Relaxed structures: BaTaRuAs2

In BaTaRuAs2, every Ta atom was replaced by Ti, Mo or Hf. Each began in the structure of BaTaRuAs2, and the atoms and the lattice relaxed within its symmetry.

BaTaRuAs2 (I-4m2), relaxed in mBEEF (VASP):
{"group": "I-4m2", "cell": {"a": 3.966, "c": 14.082}, "sites": [["As", "4e", 0, 0, 0.3627], ["Ba", "2a", 0, 0, 0], ["Ru", "2c", 0, 0.5, 0.25], ["Ta", "2d", 0, 0.5, 0.75]]}

BaTiRuAs2 (I-4m2), relaxed in r2SCAN (our DFT code):
{"group": "I-4m2", "cell": {"a": 3.956, "c": 14.039}, "sites": [["As", "4e", 0, 0, 0.3626], ["Ba", "2a", 0, 0, 0], ["Ru", "2c", 0, 0.5, 0.25], ["Ti", "2d", 0, 0.5, 0.75]]}

BaTiRuAs2 (I-4m2), relaxed in PBEsol (our DFT code):
{"group": "I-4m2", "cell": {"a": 3.924, "c": 13.74}, "sites": [["As", "4e", 0, 0, 0.3647], ["Ba", "2a", 0, 0, 0], ["Ru", "2c", 0, 0.5, 0.25], ["Ti", "2d", 0, 0.5, 0.75]]}

BaTiRuAs2 (I-4m2), relaxed in mBEEF (VASP):
{"group": "I-4m2", "cell": {"a": 3.947, "c": 14.003}, "sites": [["As", "4e", 0, 0, 0.3614], ["Ba", "2a", 0, 0, 0], ["Ru", "2c", 0, 0.5, 0.25], ["Ti", "2d", 0, 0.5, 0.75]]}

BaMoRuAs2 (I-4m2), relaxed in PBEsol (our DFT code):
{"group": "I-4m2", "cell": {"a": 4.048, "c": 12.972}, "sites": [["As", "4e", 0, 0, 0.3603], ["Ba", "2a", 0, 0, 0], ["Mo", "2d", 0, 0.5, 0.75], ["Ru", "2c", 0, 0.5, 0.25]]}

BaMoRuAs2 (I-4m2), relaxed in mBEEF (VASP):
{"group": "I-4m2", "cell": {"a": 4.037, "c": 13.439}, "sites": [["As", "4e", 0, 0, 0.3564], ["Ba", "2a", 0, 0, 0], ["Mo", "2d", 0, 0.5, 0.75], ["Ru", "2c", 0, 0.5, 0.25]]}

BaHfRuAs2 (I-4m2), relaxed in PBEsol (our DFT code):
{"group": "I-4m2", "cell": {"a": 4.004, "c": 13.954}, "sites": [["As", "4e", 0, 0, 0.3701], ["Ba", "2a", 0, 0, 0], ["Hf", "2d", 0, 0.5, 0.75], ["Ru", "2c", 0, 0.5, 0.25]]}

BaHfRuAs2 (I-4m2), relaxed in mBEEF (VASP):
{"group": "I-4m2", "cell": {"a": 4.016, "c": 14.229}, "sites": [["As", "4e", 0, 0, 0.3658], ["Ba", "2a", 0, 0, 0], ["Hf", "2d", 0, 0.5, 0.75], ["Ru", "2c", 0, 0.5, 0.25]]}

BaHfRuAs2 (I-4m2), held on the lattice of BaTaRuAs2, relaxed in r2SCAN (our DFT code):
{"group": "I-4m2", "cell": {"a": 3.973, "c": 14.179}, "sites": [["As", "4e", 0, 0, 0.3697], ["Ba", "2a", 0, 0, 0], ["Hf", "2d", 0, 0.5, 0.75], ["Ru", "2c", 0, 0.5, 0.25]]}

BaHfRuAs2 (I-4m2), held on the lattice of BaTaRuAs2, relaxed in PBEsol (our DFT code):
{"group": "I-4m2", "cell": {"a": 3.95, "c": 13.856}, "sites": [["As", "4e", 0, 0, 0.372], ["Ba", "2a", 0, 0, 0], ["Hf", "2d", 0, 0.5, 0.75], ["Ru", "2c", 0, 0.5, 0.25]]}

BaHfRuAs2 (I-4m2), held on the lattice of BaTaRuAs2, relaxed in mBEEF (VASP):
{"group": "I-4m2", "cell": {"a": 3.966, "c": 14.081}, "sites": [["As", "4e", 0, 0, 0.3678], ["Ba", "2a", 0, 0, 0], ["Hf", "2d", 0, 0.5, 0.75], ["Ru", "2c", 0, 0.5, 0.25]]}
